Relaxed structures from a DFT study of interstitial Pt in Si (Fd-3m)

They can include metastable forms and reference structures, such as a clean host or a free molecule. Learned potentials proposed many of the starting structures, and made any amorphous part.

A periodic cell (PtSi128, charge +2), relaxed in r2SCAN:
129
Lattice="10.8887 -10.8887 0 10.8887 0 10.8887 0 -10.8887 10.8887" pbc="T T T"
Si 10.212 -8.846 2.044
Si 7.485 -6.125 2.047
Si 4.764 -3.398 2.044
Si 2.031 -0.69 2.045
Si 11.564 -12.935 3.408
Si 8.846 -10.203 3.399
Si 6.125 -7.485 3.406
Si 3.409 -4.765 3.398
Si 10.21 -11.56 4.761
Si 7.487 -8.845 4.764
Si 12.907 -8.85 4.766
Si 4.765 -6.124 4.765
Si 10.204 -6.126 4.763
Si 2.051 -3.401 4.761
Si 7.484 -3.405 4.764
Si 4.76 -0.704 4.767
Si 11.593 -15.648 6.121
Si 8.851 -12.906 6.121
Si 14.29 -12.939 6.127
Si 6.126 -10.204 6.124
Si 11.561 -10.209 6.126
Si 3.406 -7.484 6.124
Si 8.845 -7.487 6.123
Si 6.124 -4.765 6.123
Si 10.232 -14.267 7.459
Si 7.481 -11.564 7.488
Si 12.936 -11.564 7.48
Si 4.767 -8.844 7.482
Si 10.203 -8.846 7.488
Si 15.666 -8.832 7.472
Si 2.047 -6.13 7.488
Si 7.486 -6.125 7.482
Si 12.895 -6.127 7.5
Si 4.765 -3.408 7.489
Si 10.209 -3.401 7.477
Si 7.483 -0.716 7.5
Si 14.287 -15.653 8.844
Si 8.885 -15.615 8.827
Si 11.58 -12.92 8.843
Si 3.406 -10.204 8.838
Si 8.847 -10.211 8.843
Si 14.299 -10.2 8.83
Si 6.125 -7.485 8.84
Si 8.849 -4.762 8.834
Si 11.585 -18.364 8.87
Si 6.135 -12.913 8.87
Si 17.006 -12.94 8.855
Si 11.559 -7.492 8.854
Si 10.203 -17.013 10.214
Si 7.485 -14.297 10.213
Si 12.929 -14.291 10.208
Si 4.756 -11.555 10.218
Si 10.208 -11.569 10.207
Si 15.654 -11.559 10.2
Si 2.053 -8.854 10.217
Si 18.377 -8.86 10.245
Si 7.482 -8.846 10.201
Si 12.94 -8.845 10.2
Si 4.763 -6.128 10.201
Si 10.212 -6.115 10.198
Si 15.638 -6.122 10.245
Si 7.495 -3.399 10.198
Si 12.914 -3.397 10.226
Si 10.212 -0.697 10.225
Si 17.011 -15.638 11.532
Si 8.861 -7.487 11.531
Si 11.569 -21.097 11.569
Si 8.847 -18.37 11.575
Si 14.296 -18.374 11.562
Si 6.128 -15.652 11.575
Si 11.557 -15.644 11.559
Si 3.403 -12.928 11.569
Si 8.854 -12.943 11.558
Si 14.287 -12.913 11.55
Si 19.734 -12.94 11.576
Si 6.125 -10.201 11.563
Si 11.586 -10.212 11.551
Si 17.004 -10.211 11.578
Si 14.288 -7.495 11.578
Si 11.559 -4.765 11.576
Si 12.913 -17.023 12.906
Si 10.204 -14.294 12.938
Si 15.679 -14.257 12.902
Si 7.476 -11.585 12.906
Si 12.934 -11.565 12.937
Si 18.382 -11.559 12.922
Si 4.725 -8.883 12.95
Si 10.242 -8.819 12.902
Si 15.652 -8.848 12.942
Si 7.506 -6.104 12.875
Si 12.941 -6.117 12.921
Si 10.201 -3.41 12.946
Si 17.019 -18.373 14.153
Si 14.271 -15.613 14.19
Si 8.887 -10.228 14.19
Si 14.268 -21.12 14.317
Si 11.564 -18.369 14.288
Si 8.844 -15.655 14.294
Si 19.722 -15.666 14.304
Si 6.13 -12.935 14.288
Si 11.569 -12.929 14.283
Si 17.016 -12.895 14.277
Si 14.29 -10.208 14.298
Si 11.604 -7.482 14.277
Si 18.379 -14.239 15.637
Si 10.261 -6.12 15.637
Si 15.488 -16.92 15.687
Si 12.937 -14.296 15.656
Si 10.204 -11.561 15.656
Si 15.653 -11.565 15.661
Si 7.575 -9.01 15.684
Si 12.934 -8.846 15.661
Pt 17.689 -17.697 16.334
Si 17.009 -21.149 17.028
Si 19.897 -18.463 16.979
Si 14.239 -18.377 17.028
Si 11.565 -15.653 17.004
Si 16.926 -15.489 16.982
Si 8.846 -12.933 17.004
Si 14.296 -12.937 17.009
Si 11.562 -10.202 17.009
Si 12.929 -11.569 18.382
Si 18.371 -17.016 18.511
Si 15.612 -14.27 18.474
Si 10.228 -8.885 18.473
Si 11.565 -12.934 19.727
Si 19.709 -21.13 19.762
Si 16.994 -18.394 19.79
Si 14.257 -15.678 19.763

A periodic cell (PtSi128, charge +1, net moment 1 μB), relaxed in r2SCAN with forces of up to 0.11 eV/Å left:
129
Lattice="10.8887 -10.8887 0 10.8887 0 10.8887 0 -10.8887 10.8887" pbc="T T T"
Si 10.213 -8.853 2.048
Si 7.481 -6.123 2.044
Si 4.761 -3.4 2.047
Si 2.026 -0.683 2.023
Si 11.569 -12.931 3.399
Si 8.848 -10.21 3.406
Si 6.125 -7.487 3.404
Si 3.406 -4.769 3.404
Si 4.691 -0.695 4.717
Si 10.21 -11.572 4.764
Si 7.487 -8.849 4.764
Si 12.906 -8.847 4.754
Si 4.767 -6.127 4.766
Si 10.199 -6.124 4.762
Si 2.042 -3.405 4.758
Si 7.479 -3.404 4.765
Si 11.577 -15.643 6.127
Si 8.85 -12.928 6.127
Si 14.278 -12.941 6.127
Si 6.125 -10.208 6.124
Si 11.566 -10.212 6.127
Si 3.405 -7.485 6.126
Si 8.845 -7.487 6.125
Si 6.124 -4.766 6.126
Si 10.215 -14.284 7.488
Si 7.487 -11.569 7.483
Si 12.923 -11.577 7.488
Si 4.766 -8.848 7.485
Si 10.206 -8.85 7.483
Si 15.526 -8.843 7.537
Si 2.046 -6.122 7.483
Si 7.486 -6.127 7.485
Si 12.909 -6.121 7.481
Si 4.761 -3.406 7.483
Si 10.213 -3.413 7.492
Si 7.487 -0.731 7.49
Si 14.289 -15.65 8.845
Si 6.131 -12.931 8.844
Si 3.411 -10.212 8.848
Si 8.844 -10.207 8.844
Si 6.125 -7.487 8.846
Si 11.569 -7.494 8.844
Si 8.85 -4.774 8.848
Si 11.595 -18.375 8.856
Si 8.907 -15.65 8.884
Si 17.013 -12.957 8.857
Si 11.567 -12.929 8.85
Si 14.286 -10.266 8.886
Si 10.233 -17.033 10.236
Si 7.488 -14.293 10.206
Si 12.929 -14.291 10.209
Si 4.771 -11.571 10.209
Si 10.204 -11.566 10.206
Si 15.672 -11.594 10.235
Si 2.052 -8.852 10.21
Si 12.931 -8.852 10.207
Si 7.486 -8.849 10.206
Si 4.762 -6.124 10.202
Si 10.21 -6.134 10.209
Si 15.575 -6.052 10.24
Si 7.491 -3.414 10.21
Si 12.911 -3.385 10.209
Si 10.185 -0.659 10.187
Si 18.372 -8.846 10.26
Si 11.558 -21.096 11.554
Si 8.855 -18.378 11.593
Si 14.289 -18.372 11.561
Si 11.582 -15.652 11.584
Si 17.01 -15.651 11.561
Si 6.127 -15.643 11.571
Si 3.406 -12.931 11.565
Si 8.849 -12.935 11.563
Si 14.29 -12.944 11.583
Si 19.734 -12.921 11.556
Si 6.13 -10.212 11.567
Si 11.572 -10.212 11.564
Si 17.015 -10.217 11.593
Si 8.849 -7.494 11.568
Si 14.279 -7.489 11.573
Si 11.569 -4.769 11.566
Si 12.939 -17.018 12.94
Si 10.204 -14.292 12.933
Si 15.656 -14.301 12.939
Si 7.487 -11.577 12.929
Si 12.931 -11.567 12.932
Si 18.379 -11.575 12.937
Si 4.758 -8.844 12.907
Si 10.217 -8.849 12.928
Si 15.65 -8.842 12.932
Si 7.483 -6.12 12.908
Si 12.926 -6.123 12.936
Si 10.21 -3.389 12.912
Si 17.012 -18.375 14.247
Si 14.262 -21.077 14.258
Si 11.56 -18.372 14.288
Si 8.84 -15.651 14.29
Si 14.31 -15.672 14.305
Si 19.714 -15.625 14.259
Si 6.124 -12.93 14.289
Si 11.587 -12.95 14.289
Si 17.01 -12.923 14.288
Si 8.912 -10.271 14.27
Si 14.289 -10.202 14.289
Si 11.568 -7.485 14.29
Si 7.516 -8.883 15.515
Si 18.373 -14.268 15.644
Si 15.65 -11.561 15.649
Si 10.222 -6.056 15.604
Si 15.674 -17.036 15.672
Si 12.943 -14.306 15.656
Si 10.238 -11.599 15.675
Si 12.931 -8.841 15.653
Si 17.015 -21.244 16.947
Si 19.882 -18.376 16.948
Si 14.253 -18.377 17.004
Si 11.562 -15.653 17.007
Si 17.014 -15.615 17.005
Si 8.858 -12.958 17.015
Si 14.291 -12.925 17.006
Si 11.597 -10.22 17.015
Pt 17.756 -19.117 17.761
Si 18.368 -16.888 18.427
Si 15.647 -14.27 18.369
Si 12.941 -11.575 18.379
Si 10.259 -8.849 18.378
Si 19.708 -21.069 19.708
Si 14.259 -15.622 19.708
Si 11.556 -12.918 19.731
Si 16.97 -18.33 19.892

A periodic cell (PtSi128), relaxed in r2SCAN with forces of up to 0.17 eV/Å left:
129
Lattice="10.8887 -10.8887 0 10.8887 0 10.8887 0 -10.8887 10.8887" pbc="T T T"
Si 7.481 -6.122 2.038
Si 4.758 -3.401 2.037
Si 2.022 -0.676 2.02
Si 10.212 -8.848 2.05
Si 11.567 -12.927 3.397
Si 8.85 -10.209 3.409
Si 6.125 -7.484 3.401
Si 3.403 -4.763 3.402
Si 4.7 -0.706 4.693
Si 10.212 -11.571 4.769
Si 7.486 -8.846 4.763
Si 12.917 -8.839 4.76
Si 4.765 -6.124 4.763
Si 10.199 -6.119 4.758
Si 2.041 -3.4 4.758
Si 7.48 -3.399 4.761
Si 11.572 -15.639 6.119
Si 8.848 -12.93 6.127
Si 14.281 -12.931 6.118
Si 6.124 -10.206 6.123
Si 11.571 -10.207 6.128
Si 3.403 -7.483 6.123
Si 8.846 -7.484 6.123
Si 6.124 -4.763 6.123
Si 10.211 -14.289 7.491
Si 7.486 -11.567 7.484
Si 12.929 -11.572 7.491
Si 15.554 -8.879 7.509
Si 4.764 -8.845 7.484
Si 10.207 -8.846 7.484
Si 2.039 -6.121 7.479
Si 7.486 -6.124 7.485
Si 12.917 -6.122 7.477
Si 4.763 -3.398 7.479
Si 10.211 -3.412 7.486
Si 7.473 -0.723 7.475
Si 14.287 -15.645 8.836
Si 6.129 -12.93 8.846
Si 11.568 -12.929 8.846
Si 3.41 -10.208 8.848
Si 8.846 -10.205 8.844
Si 6.124 -7.484 8.845
Si 11.571 -7.489 8.846
Si 8.849 -4.769 8.849
Si 11.589 -18.375 8.855
Si 8.885 -15.645 8.886
Si 17.016 -12.95 8.857
Si 14.282 -10.246 8.887
Si 10.228 -17.027 10.227
Si 7.493 -14.287 10.211
Si 12.93 -14.29 10.208
Si 4.77 -11.569 10.209
Si 10.208 -11.567 10.204
Si 15.667 -11.588 10.227
Si 12.927 -8.853 10.212
Si 2.052 -8.846 10.211
Si 7.485 -8.846 10.206
Si 4.759 -6.118 10.197
Si 10.21 -6.13 10.209
Si 15.59 -6.058 10.229
Si 7.487 -3.413 10.212
Si 12.912 -3.383 10.203
Si 10.182 -0.652 10.178
Si 18.364 -8.837 10.252
Si 11.553 -21.089 11.55
Si 8.856 -18.375 11.587
Si 14.293 -18.368 11.563
Si 11.579 -15.652 11.579
Si 17.008 -15.653 11.564
Si 6.122 -15.639 11.569
Si 3.399 -12.926 11.564
Si 8.85 -12.927 11.566
Si 14.291 -12.939 11.579
Si 19.729 -12.912 11.55
Si 6.129 -10.207 11.57
Si 11.567 -10.209 11.567
Si 17.016 -10.217 11.589
Si 8.847 -7.489 11.569
Si 14.281 -7.481 11.568
Si 11.567 -4.759 11.564
Si 12.939 -17.014 12.938
Si 10.208 -14.289 12.93
Si 15.653 -14.299 12.938
Si 7.493 -11.571 12.927
Si 12.929 -11.569 12.93
Si 18.377 -11.572 12.94
Si 10.211 -8.853 12.928
Si 4.761 -8.839 12.915
Si 15.651 -8.84 12.926
Si 7.48 -6.121 12.915
Si 12.932 -6.119 12.925
Si 10.205 -3.381 12.908
Si 14.26 -21.075 14.258
Si 11.565 -18.369 14.29
Si 17.015 -18.374 14.267
Si 14.307 -15.668 14.307
Si 8.838 -15.646 14.286
Si 19.716 -15.618 14.257
Si 6.123 -12.933 14.274
Si 11.577 -12.937 14.293
Si 17.009 -12.925 14.29
Si 8.883 -10.244 14.285
Si 14.287 -10.198 14.285
Si 11.575 -7.482 14.274
Si 18.368 -14.277 15.649
Si 15.649 -11.559 15.646
Si 7.511 -8.866 15.551
Si 12.929 -8.84 15.649
Si 10.237 -6.058 15.581
Si 15.671 -17.031 15.67
Si 12.939 -14.298 15.652
Si 10.226 -11.585 15.667
Si 16.949 -21.238 16.966
Si 14.272 -18.377 17.015
Si 19.88 -18.31 16.961
Si 11.564 -15.652 17.007
Si 17.016 -15.631 17.014
Si 8.855 -12.947 17.014
Si 14.292 -12.923 17.007
Si 11.588 -10.214 17.014
Pt 17.874 -19.23 17.862
Si 18.408 -16.914 18.394
Si 15.651 -14.276 18.365
Si 12.94 -11.57 18.375
Si 10.251 -8.833 18.363
Si 19.698 -21.058 19.697
Si 14.261 -15.62 19.712
Si 11.554 -12.913 19.727
Si 16.959 -18.326 19.873

A periodic cell (PtSi128), relaxed in r2SCAN with forces of up to 0.14 eV/Å left:
129
Lattice="10.8887 -10.8887 0 10.8887 0 10.8887 0 -10.8887 10.8887" pbc="T T T"
Si 10.207 -8.846 2.036
Si 7.485 -6.124 2.036
Si 4.761 -3.399 2.035
Si 2.039 -0.679 2.039
Si 11.578 -12.93 3.413
Si 8.846 -10.204 3.401
Si 6.13 -7.486 3.402
Si 3.4 -4.76 3.397
Si 4.762 -6.117 4.744
Si 7.478 -3.4 4.744
Si 10.208 -11.566 4.762
Si 7.493 -8.847 4.76
Si 12.928 -8.846 4.761
Si 10.208 -6.131 4.762
Si 2.05 -3.403 4.771
Si 4.763 -0.69 4.772
Si 11.562 -15.651 6.121
Si 8.841 -12.927 6.12
Si 14.307 -12.948 6.144
Si 6.122 -10.212 6.107
Si 11.58 -10.218 6.127
Si 3.372 -7.462 6.092
Si 8.884 -7.525 6.123
Si 6.125 -4.764 6.096
Si 4.699 -8.875 7.412
Si 7.512 -6.141 7.382
Si 10.244 -3.332 7.409
Si 10.203 -14.288 7.479
Si 7.478 -11.569 7.477
Si 12.939 -11.578 7.488
Si 10.227 -8.866 7.502
Si 15.65 -8.842 7.479
Si 2.024 -6.118 7.481
Si 12.931 -6.116 7.477
Si 4.783 -3.423 7.505
Si 7.479 -0.662 7.48
Si 8.845 -15.651 8.843
Si 14.265 -15.656 8.849
Si 6.123 -12.93 8.843
Si 11.562 -12.929 8.845
Si 17.015 -12.902 8.846
Si 3.393 -10.209 8.841
Si 8.848 -10.227 8.846
Si 14.29 -10.2 8.844
Si 6.05 -7.629 8.813
Si 11.589 -7.488 8.845
Si 8.998 -4.691 8.798
Si 11.569 -18.376 8.851
Pt 6.976 -5.599 9.676
Si 10.206 -17.012 10.204
Si 7.485 -14.291 10.204
Si 12.913 -14.29 10.2
Si 4.759 -11.569 10.198
Si 10.207 -11.574 10.207
Si 15.651 -11.55 10.198
Si 2.039 -8.851 10.211
Si 7.471 -8.893 10.2
Si 12.935 -8.846 10.206
Si 18.374 -8.845 10.205
Si 4.659 -6.165 10.225
Si 10.255 -6.109 10.196
Si 15.652 -6.124 10.204
Si 12.931 -3.398 10.199
Si 7.527 -3.296 10.216
Si 10.21 -0.68 10.212
Si 14.26 -12.898 11.541
Si 8.81 -7.447 11.53
Si 11.566 -21.095 11.566
Si 8.845 -18.373 11.566
Si 14.277 -18.417 11.612
Si 6.123 -15.65 11.566
Si 11.569 -15.659 11.57
Si 3.399 -12.927 11.563
Si 8.847 -12.935 11.571
Si 19.775 -12.921 11.611
Si 6.122 -10.232 11.577
Si 11.552 -10.19 11.562
Si 17.019 -10.208 11.57
Si 14.295 -7.486 11.57
Si 11.592 -4.762 11.576
Si 16.96 -15.618 11.706
Si 12.927 -17.02 12.935
Si 10.208 -14.297 12.927
Si 15.591 -14.228 12.942
Si 7.487 -11.575 12.932
Si 18.382 -11.566 12.933
Si 12.912 -11.549 12.921
Si 4.777 -8.868 12.949
Si 10.179 -8.818 12.898
Si 15.658 -8.846 12.928
Si 12.937 -6.126 12.931
Si 10.228 -3.418 12.949
Si 7.475 -6.118 12.978
Si 14.29 -21.108 14.302
Si 11.564 -18.374 14.29
Si 17.012 -18.383 14.315
Si 8.847 -15.657 14.291
Si 19.741 -15.652 14.312
Si 14.284 -15.648 14.287
Si 6.121 -12.927 14.286
Si 11.567 -12.928 14.284
Si 17.011 -12.921 14.287
Si 8.848 -10.195 14.275
Si 14.289 -10.205 14.285
Si 11.555 -7.485 14.275
Si 15.648 -17.006 15.65
Si 12.932 -14.289 15.643
Si 10.208 -11.553 15.632
Si 15.651 -11.569 15.643
Si 12.914 -8.845 15.633
Si 18.367 -14.286 15.65
Si 7.489 -8.852 15.654
Si 10.211 -6.127 15.654
Si 17.011 -21.091 17.008
Si 14.288 -18.369 17.009
Si 19.737 -18.376 17.015
Si 17.012 -15.651 17.012
Si 11.575 -15.648 16.994
Si 8.825 -12.899 16.98
Si 14.291 -12.929 17.009
Si 11.567 -10.206 17.011
Si 18.374 -17.013 18.371
Si 15.651 -14.29 18.37
Si 12.932 -11.568 18.369
Si 10.209 -8.847 18.376
Si 19.736 -21.096 19.739
Si 17.012 -18.373 19.732
Si 14.292 -15.65 19.733
Si 11.573 -12.917 19.73

A periodic cell (PtSi128), relaxed in r2SCAN:
129
Lattice="10.8887 -10.8887 0 10.8887 0 10.8887 0 -10.8887 10.8887" pbc="T T T"
Si 10.202 -8.845 2.041
Si 7.486 -6.125 2.042
Si 2.045 -0.688 2.019
Si 4.755 -3.404 2.052
Si 11.569 -12.929 3.368
Si 8.799 -10.16 3.399
Si 6.113 -7.474 3.407
Si 3.385 -4.745 3.428
Si 10.185 -11.536 4.639
Si 12.994 -8.822 4.695
Si 7.463 -8.822 4.788
Si 4.755 -6.115 4.768
Si 10.218 -6.124 4.756
Si 2.018 -3.377 4.788
Si 7.492 -3.405 4.759
Si 4.787 -0.686 4.758
Si 11.563 -15.686 6.126
Si 8.705 -13.002 6.097
Si 14.325 -12.923 6.128
Si 6.106 -10.209 6.127
Si 11.638 -10.066 6.091
Si 3.404 -7.494 6.123
Si 8.849 -7.466 6.128
Si 6.132 -4.764 6.124
Pt 10.818 -12.181 6.86
Si 10.158 -14.416 7.509
Si 7.445 -11.583 7.48
Si 13.054 -11.517 7.507
Si 4.76 -8.848 7.485
Si 10.221 -8.805 7.48
Si 15.655 -8.841 7.49
Si 2.042 -6.145 7.478
Si 7.487 -6.12 7.485
Si 12.937 -6.124 7.476
Si 4.784 -3.402 7.479
Si 10.209 -3.403 7.484
Si 7.489 -0.681 7.483
Si 14.321 -15.682 8.819
Si 3.4 -10.208 8.849
Si 8.878 -10.241 8.813
Si 6.14 -7.501 8.841
Si 8.847 -4.76 8.849
Si 11.562 -18.375 8.851
Si 8.797 -15.67 8.901
Si 6.101 -12.93 8.854
Si 17.014 -12.922 8.851
Si 14.308 -10.157 8.901
Si 11.57 -7.461 8.853
Si 11.606 -12.97 8.978
Si 10.202 -17.017 10.217
Si 7.463 -14.272 10.231
Si 12.988 -14.349 10.215
Si 4.759 -11.568 10.212
Si 10.215 -11.574 10.249
Si 15.656 -11.561 10.217
Si 7.512 -8.872 10.18
Si 2.037 -8.847 10.206
Si 12.911 -8.822 10.232
Si 18.377 -8.848 10.206
Si 4.781 -6.141 10.2
Si 10.208 -6.118 10.21
Si 15.653 -6.124 10.206
Si 7.486 -3.396 10.206
Si 12.933 -3.404 10.204
Si 10.209 -0.68 10.205
Si 11.564 -21.095 11.568
Si 8.848 -18.378 11.572
Si 14.295 -18.377 11.564
Si 6.114 -15.653 11.582
Si 11.575 -15.659 11.566
Si 17.017 -15.656 11.563
Si 3.408 -12.933 11.565
Si 8.844 -12.928 11.591
Si 14.299 -12.938 11.566
Si 19.734 -12.924 11.568
Si 6.137 -10.207 11.557
Si 11.569 -10.205 11.592
Si 17.017 -10.207 11.571
Si 8.848 -7.498 11.556
Si 14.292 -7.473 11.582
Si 11.573 -4.768 11.565
Si 12.934 -17.013 12.924
Si 10.216 -14.295 12.928
Si 15.653 -14.294 12.923
Si 7.484 -11.566 12.932
Si 12.936 -11.578 12.928
Si 18.372 -11.562 12.93
Si 4.778 -8.848 12.915
Si 10.206 -8.844 12.932
Si 15.653 -8.846 12.931
Si 7.488 -6.139 12.914
Si 12.932 -6.114 12.941
Si 10.215 -3.404 12.907
Si 14.32 -21.122 14.262
Si 11.575 -18.371 14.276
Si 17.016 -18.376 14.291
Si 8.854 -15.654 14.289
Si 14.292 -15.653 14.289
Si 19.762 -15.681 14.261
Si 6.133 -12.933 14.286
Si 11.572 -12.932 14.292
Si 17.011 -12.936 14.276
Si 8.847 -10.207 14.294
Si 14.294 -10.215 14.289
Si 11.572 -7.493 14.287
Si 15.653 -17.012 15.648
Si 18.353 -14.353 15.583
Si 15.653 -11.578 15.645
Si 12.934 -8.852 15.647
Si 10.214 -6.148 15.646
Si 12.932 -14.292 15.65
Si 10.21 -11.569 15.65
Si 7.486 -8.847 15.655
Si 17.014 -21.095 17.019
Si 14.303 -18.374 17.006
Si 19.733 -18.375 17.02
Si 11.571 -15.652 17.012
Si 17.014 -15.661 17.006
Si 8.85 -12.932 17.011
Si 14.292 -12.931 17.012
Si 11.571 -10.21 17.012
Si 18.369 -17.015 18.38
Si 15.653 -14.296 18.365
Si 12.931 -11.569 18.373
Si 10.209 -8.848 18.372
Si 19.737 -21.097 19.734
Si 17.016 -18.377 19.737
Si 14.293 -15.653 19.731
Si 11.571 -12.931 19.734

A periodic cell (PtSi54), relaxed in r2SCAN with forces of up to 0.16 eV/Å left:
55
Lattice="8.1665 -8.1665 0 8.1665 0 8.1665 0 -8.1665 8.1665" pbc="T T T"
Si 4.784 -3.411 2.023
Si 2.035 -0.662 2.025
Si 7.665 -5.953 2.159
Si 8.853 -10.198 3.39
Si 6.159 -7.457 3.437
Si 3.42 -4.764 3.389
Si 2.048 -3.403 4.73
Si 4.754 -0.694 4.704
Si 7.508 -8.837 4.754
Si 4.779 -6.109 4.755
Si 10.259 -6.114 4.801
Si 7.497 -3.345 4.806
Si 8.856 -12.925 6.103
Si 6.151 -10.189 6.127
Si 11.574 -10.21 6.095
Si 3.422 -7.463 6.127
Si 8.861 -7.479 6.126
Si 6.136 -4.754 6.124
Si 12.949 -6.135 7.42
Si 7.461 -0.648 7.444
Si 7.508 -11.565 7.465
Si 10.216 -8.859 7.457
Si 4.779 -8.834 7.477
Si 2.047 -6.107 7.468
Si 7.5 -6.115 7.477
Si 4.756 -3.403 7.459
Si 10.222 -3.38 7.5
Si 11.573 -12.919 8.841
Si 8.861 -10.204 8.838
Si 14.265 -10.224 8.841
Si 6.138 -7.474 8.844
Si 11.569 -7.515 8.835
Si 8.861 -4.758 8.845
Si 8.862 -15.584 8.88
Si 6.193 -12.912 8.873
Si 3.421 -10.19 8.854
Pt 14.36 -7.357 9.117
Si 10.239 -11.538 10.205
Si 12.87 -8.92 10.246
Si 7.503 -8.841 10.191
Si 4.771 -6.111 10.192
Si 10.236 -6.124 10.184
Si 7.494 -3.387 10.186
Si 6.142 -10.212 11.549
Si 11.567 -15.636 11.552
Si 14.299 -12.911 11.552
Si 11.55 -10.225 11.637
Si 8.869 -7.478 11.551
Si 8.958 -12.815 11.693
Si 12.959 -11.565 12.945
Si 10.209 -8.82 12.947
Si 7.504 -6.108 12.886
Si 14.285 -15.654 14.192
Si 11.597 -12.901 14.321
Si 8.863 -10.164 14.332

A periodic cell (PtSi128, charge +1, net moment 1 μB), relaxed in r2SCAN:
129
Lattice="10.8887 -10.8887 0 10.8887 0 10.8887 0 -10.8887 10.8887" pbc="T T T"
Si 10.216 -8.847 2.027
Si 7.536 -6.074 2.037
Si 4.764 -3.394 2.026
Si 2.044 -0.679 2.046
Si 8.861 -10.255 3.327
Si 6.152 -7.467 3.265
Si 3.356 -4.751 3.325
Si 11.568 -12.932 3.397
Si 10.204 -11.571 4.762
Si 7.629 -8.897 4.751
Si 12.932 -8.846 4.763
Si 10.231 -6.12 4.765
Si 4.707 -5.982 4.757
Si 2.04 -3.408 4.761
Si 7.49 -3.379 4.766
Si 4.764 -0.678 4.762
Pt 5.425 -8.187 5.429
Si 11.572 -15.652 6.124
Si 8.848 -12.928 6.125
Si 14.289 -12.929 6.115
Si 6.183 -10.358 6.133
Si 11.57 -10.21 6.116
Si 8.891 -7.483 6.129
Si 3.253 -7.425 6.131
Si 6.126 -4.72 6.129
Si 10.208 -14.292 7.489
Si 12.929 -11.57 7.477
Si 10.235 -8.843 7.491
Si 15.652 -8.846 7.483
Si 7.466 -6.144 7.466
Si 12.934 -6.123 7.486
Si 4.767 -3.375 7.492
Si 10.2 -3.41 7.482
Si 7.487 -0.676 7.486
Si 7.535 -11.585 7.563
Si 4.743 -8.867 7.62
Si 2.025 -6.076 7.564
Si 8.844 -15.656 8.842
Si 11.572 -12.928 8.842
Si 17.018 -12.924 8.85
Si 3.354 -10.256 8.846
Si 14.289 -10.21 8.837
Si 11.576 -7.481 8.849
Si 8.832 -4.778 8.829
Si 11.561 -18.377 8.862
Si 14.317 -15.621 8.875
Si 6.123 -12.939 8.86
Si 8.877 -10.181 8.874
Si 6.132 -7.479 8.892
Si 10.203 -17.008 10.21
Si 7.491 -14.297 10.21
Si 12.929 -14.274 10.223
Si 4.761 -11.572 10.21
Si 10.224 -11.569 10.221
Si 15.647 -11.573 10.197
Si 2.039 -8.852 10.211
Si 12.927 -8.852 10.197
Si 7.494 -8.846 10.237
Si 18.377 -8.841 10.204
Si 4.764 -6.117 10.237
Si 10.197 -6.129 10.196
Si 15.658 -6.122 10.203
Si 7.482 -3.415 10.198
Si 12.929 -3.403 10.206
Si 10.206 -0.681 10.208
Si 17.012 -10.218 11.537
Si 14.283 -7.487 11.538
Si 11.574 -21.103 11.566
Si 8.85 -18.372 11.565
Si 14.288 -18.381 11.572
Si 11.57 -15.652 11.568
Si 6.126 -15.648 11.565
Si 17.017 -15.65 11.577
Si 3.396 -12.924 11.565
Si 8.847 -12.929 11.567
Si 14.294 -12.918 11.577
Si 19.735 -12.947 11.553
Si 6.118 -10.211 11.571
Si 11.58 -10.205 11.576
Si 8.85 -7.481 11.577
Si 11.553 -4.765 11.552
Si 12.927 -17.017 12.929
Si 10.219 -14.279 12.929
Si 15.646 -14.299 12.924
Si 7.483 -11.572 12.929
Si 12.944 -11.554 12.947
Si 18.349 -11.599 12.902
Si 10.2 -8.852 12.924
Si 15.647 -8.855 12.882
Si 4.764 -8.848 12.933
Si 12.9 -6.15 12.901
Si 7.487 -6.123 12.937
Si 10.205 -3.406 12.931
Si 14.292 -21.095 14.293
Si 11.571 -18.381 14.288
Si 17.013 -18.375 14.292
Si 14.289 -15.658 14.288
Si 19.736 -15.651 14.297
Si 8.872 -15.626 14.314
Si 17.01 -12.959 14.281
Si 6.118 -12.928 14.287
Si 11.576 -12.922 14.292
Si 8.842 -10.209 14.288
Si 14.311 -10.187 14.312
Si 11.54 -7.489 14.281
Si 12.926 -14.299 15.647
Si 10.2 -11.572 15.648
Si 15.648 -11.618 15.646
Si 12.882 -8.847 15.646
Si 15.652 -17.014 15.651
Si 18.376 -14.293 15.659
Si 7.484 -8.848 15.651
Si 10.205 -6.123 15.658
Si 17.013 -21.096 17.012
Si 14.292 -18.374 17.013
Si 19.733 -18.375 17.013
Si 17.012 -15.655 17.012
Si 11.575 -15.649 17.014
Si 14.284 -12.956 17.01
Si 8.849 -12.923 17.015
Si 11.543 -10.213 17.01
Si 12.905 -11.593 18.349
Si 18.373 -17.015 18.371
Si 15.658 -14.295 18.376
Si 10.204 -8.841 18.377
Si 19.737 -21.094 19.735
Si 17.014 -18.374 19.732
Si 14.293 -15.65 19.734
Si 11.557 -12.94 19.733
